Relaxed structures: MgMnSn4

One point defect at a time was put into MgMnSn4: Mn vacancy; Mn interstitial. The perfect cell has 24 atoms. Its lattice was held, and the atoms relaxed.

MgMnSn4 (Fmmm), spin-polarized, relaxed in r2SCAN:
{"group": "Fmmm", "cell": {"a": 9.716, "b": 9.716, "c": 11.779}, "sites": [["Mg", "8e", 0.25, 0.25, 0], ["Mn", "8f", 0.25, 0.25, 0.25], ["Sn", "16m", 0, 0.1575, 0.1388], ["Sn", "16n", 0.1572, 0, 0.3615]]}

MgMnSn4 (Fmmm), spin-polarized, relaxed in r2SCAN+rVV10:
{"group": "Fmmm", "cell": {"a": 9.66, "b": 9.66, "c": 11.718}, "sites": [["Mg", "8e", 0.25, 0.25, 0], ["Mn", "8f", 0.25, 0.25, 0.25], ["Sn", "16m", 0, 0.1575, 0.1385], ["Sn", "16n", 0.1572, 0, 0.3617]]}

A neutral Mn vacancy in MgMnSn4 (Fmmm), 24-atom cell, spin-polarized, relaxed in r2SCAN:
{"group": "C222", "cell": {"a": 9.716, "b": 11.779, "c": 9.716}, "sites": [["Mg", "4g", 0, 0.256, 0], ["Mg", "4h", 0, 0.2513, 0.5], ["Mn", "2a", 0, 0, 0], ["Mn", "2c", 0, 0.5, 0.5], ["Mn", "2d", 0, 0, 0.5], ["Sn", "8l", 0.0893, 0.1121, 0.7502], ["Sn", "8l", 0.0927, 0.3907, 0.7511], ["Sn", "8l", 0.2489, 0.3897, 0.0889], ["Sn", "8l", 0.249, 0.1105, 0.4075]]}

A neutral Mn vacancy in MgMnSn4 (Fmmm), 24-atom cell, spin-polarized, relaxed in PBEsol:
{"group": "C222", "cell": {"a": 9.501, "b": 11.363, "c": 9.501}, "sites": [["Mg", "4g", 0, 0.2606, 0], ["Mg", "4h", 0, 0.2497, 0.5], ["Mn", "2a", 0, 0, 0], ["Mn", "2c", 0, 0.5, 0.5], ["Mn", "2d", 0, 0, 0.5], ["Sn", "8l", 0.0881, 0.1098, 0.7499], ["Sn", "8l", 0.0948, 0.3918, 0.7462], ["Sn", "8l", 0.2444, 0.1092, 0.091], ["Sn", "8l", 0.2487, 0.1088, 0.4091]]}

A neutral Mn vacancy in MgMnSn4 (Fmmm), 24-atom cell, spin-polarized, relaxed in r2SCAN+rVV10:
{"group": "C222", "cell": {"a": 9.66, "b": 11.718, "c": 9.66}, "sites": [["Mg", "4g", 0, 0.2553, 0], ["Mg", "4h", 0, 0.2513, 0.5], ["Mn", "2a", 0, 0, 0], ["Mn", "2c", 0, 0.5, 0.5], ["Mn", "2d", 0, 0, 0.5], ["Sn", "8l", 0.0896, 0.1122, 0.75], ["Sn", "8l", 0.0925, 0.3903, 0.7517], ["Sn", "8l", 0.2482, 0.3896, 0.0889], ["Sn", "8l", 0.2489, 0.1109, 0.4075]]}

A neutral Mn interstitial in MgMnSn4 (Fmmm), 24-atom cell, spin-polarized, relaxed in r2SCAN:
{"group": "C2", "cell": {"a": 11.779, "b": 9.716, "c": 9.716, "beta": 90.0}, "sites": [["Mg", "4c", 0.0006, 0.5018, 0.2509], ["Mg", "4c", 0.0011, 0.993, 0.2413], ["Mn", "2b", 0, 0.12, 0.5], ["Mn", "4c", 0.2471, 0.5014, 0.7516], ["Mn", "4c", 0.25, 0, 0.7511], ["Sn", "4c", 0.1354, 0.7482, 0.8458], ["Sn", "4c", 0.1362, 0.7478, 0.1532], ["Sn", "4c", 0.1366, 0.4081, 0.0001], ["Sn", "4c", 0.1368, 0.5937, 0.5005], ["Sn", "4c", 0.1386, 0.095, 0.9999], ["Sn", "4c", 0.1445, 0.2547, 0.3289], ["Sn", "4c", 0.1457, 0.8997, 0.4991], ["Sn", "4c", 0.1466, 0.2546, 0.6693]]}

A neutral Mn interstitial in MgMnSn4 (Fmmm), 24-atom cell, spin-polarized, relaxed in PBEsol:
{"group": "C2", "cell": {"a": 11.363, "b": 9.501, "c": 9.501, "beta": 90.0}, "sites": [["Mg", "4c", 0, 0.9942, 0.2445], ["Mg", "4c", 0.0005, 0.5012, 0.2498], ["Mn", "2b", 0, 0.124, 0.5], ["Mn", "4c", 0.2461, 0.4999, 0.7518], ["Mn", "4c", 0.2472, 0.499, 0.25], ["Sn", "4c", 0.1372, 0.594, 0.5], ["Sn", "4c", 0.1383, 0.748, 0.1548], ["Sn", "4c", 0.1384, 0.7488, 0.8449], ["Sn", "4c", 0.1402, 0.4073, 0.0001], ["Sn", "4c", 0.1416, 0.0921, 0.9993], ["Sn", "4c", 0.1473, 0.2524, 0.3307], ["Sn", "4c", 0.1483, 0.2531, 0.6686], ["Sn", "4c", 0.1484, 0.906, 0.4993]]}

A neutral Mn interstitial in MgMnSn4 (Fmmm), 24-atom cell, spin-polarized, relaxed in r2SCAN+rVV10:
{"group": "C2", "cell": {"a": 11.718, "b": 9.66, "c": 9.66, "beta": 90.0}, "sites": [["Mg", "4c", 0.0006, 0.5018, 0.2509], ["Mg", "4c", 0.0011, 0.9932, 0.2417], ["Mn", "2b", 0, 0.1201, 0.5], ["Mn", "4c", 0.2473, 0.5014, 0.7516], ["Mn", "4c", 0.2499, 0, 0.751], ["Sn", "4c", 0.1352, 0.7483, 0.8456], ["Sn", "4c", 0.1361, 0.7479, 0.1534], ["Sn", "4c", 0.1365, 0.4082, 0.0001], ["Sn", "4c", 0.1366, 0.5931, 0.5004], ["Sn", "4c", 0.1383, 0.095, 0.9998], ["Sn", "4c", 0.1445, 0.2548, 0.329], ["Sn", "4c", 0.1454, 0.8994, 0.4991], ["Sn", "4c", 0.1463, 0.2547, 0.6697]]}
